Relaxed structures: Ca3Fe2O5Cl2

In Ca3Fe2O5Cl2, every Cl atom was replaced by F, Br or I. Each began in the structure of Ca3Fe2O5Cl2, and the atoms and the lattice relaxed within its symmetry.

Ca3Fe2O5Cl2 (I4/mmm), spin-polarized, unstable to distortion according to a learned potential, relaxed in r2SCAN (VASP):
{"group": "I4/mmm", "cell": {"a": 3.859, "c": 23.231}, "sites": [["Ca", "2a", 0, 0, 0], ["Ca", "4e", 0, 0, 0.1542], ["Cl", "4e", 0, 0, 0.2959], ["Fe", "4e", 0, 0, 0.418], ["O", "2b", 0, 0, 0.5], ["O", "8g", 0, 0.5, 0.0921]]}

Ca3Fe2O5Cl2 (I4/mmm), spin-polarized, unstable to distortion according to a learned potential, relaxed in PBEsol (VASP) (doubtful):
{"group": "I4/mmm", "cell": {"a": 3.8, "c": 22.566}, "sites": [["Ca", "2a", 0, 0, 0], ["Ca", "4e", 0, 0, 0.1518], ["Cl", "4e", 0, 0, 0.2976], ["Fe", "4e", 0, 0, 0.4183], ["O", "2b", 0, 0, 0.5], ["O", "8g", 0, 0.5, 0.0887]]}

Ca3Fe2O5F2 (I4/mmm), spin-polarized, unstable to distortion according to a learned potential, relaxed in PBEsol (VASP) (doubtful):
{"group": "I4/mmm", "cell": {"a": 3.754, "c": 19.992}, "sites": [["Ca", "2a", 0, 0, 0], ["Ca", "4e", 0, 0, 0.1736], ["F", "4e", 0, 0, 0.2872], ["Fe", "4e", 0, 0, 0.4064], ["O", "2b", 0, 0, 0.5], ["O", "8g", 0, 0.5, 0.1029]]}

Ca3Fe2O5Br2 (I4/mmm), spin-polarized, unstable to distortion according to a learned potential, relaxed in PBEsol (VASP) (doubtful):
{"group": "I4/mmm", "cell": {"a": 3.806, "c": 24.858}, "sites": [["Br", "4e", 0, 0, 0.3071], ["Ca", "2a", 0, 0, 0], ["Ca", "4e", 0, 0, 0.1372], ["Fe", "4e", 0, 0, 0.4257], ["O", "2b", 0, 0, 0.5], ["O", "8g", 0, 0.5, 0.0804]]}

Ca3Fe2O5I2 (I4/mmm), spin-polarized, unstable to distortion according to a learned potential, relaxed in PBEsol (VASP) (doubtful):
{"group": "I4/mmm", "cell": {"a": 3.847, "c": 26.718}, "sites": [["Ca", "2a", 0, 0, 0], ["Ca", "4e", 0, 0, 0.1257], ["Fe", "4e", 0, 0, 0.4312], ["I", "4e", 0, 0, 0.3114], ["O", "2b", 0, 0, 0.5], ["O", "8g", 0, 0.5, 0.074]]}

Ca3Fe2O5Br2 (I4/mmm), held on the lattice of Ca3Fe2O5Cl2, spin-polarized, relaxed in r2SCAN (VASP):
{"group": "I4/mmm", "cell": {"a": 3.859, "c": 23.23}, "sites": [["Br", "4e", 0, 0, 0.2957], ["Ca", "2a", 0, 0, 0], ["Ca", "4e", 0, 0, 0.1494], ["Fe", "4e", 0, 0, 0.4192], ["O", "2b", 0, 0, 0.5], ["O", "8g", 0, 0.5, 0.0891]]}

Ca3Fe2O5Br2 (I4/mmm), held on the lattice of Ca3Fe2O5Cl2, spin-polarized, relaxed in PBEsol (VASP) (doubtful):
{"group": "I4/mmm", "cell": {"a": 3.8, "c": 22.566}, "sites": [["Br", "4e", 0, 0, 0.2968], ["Ca", "2a", 0, 0, 0], ["Ca", "4e", 0, 0, 0.147], ["Fe", "4e", 0, 0, 0.4196], ["O", "2b", 0, 0, 0.5], ["O", "8g", 0, 0.5, 0.0858]]}
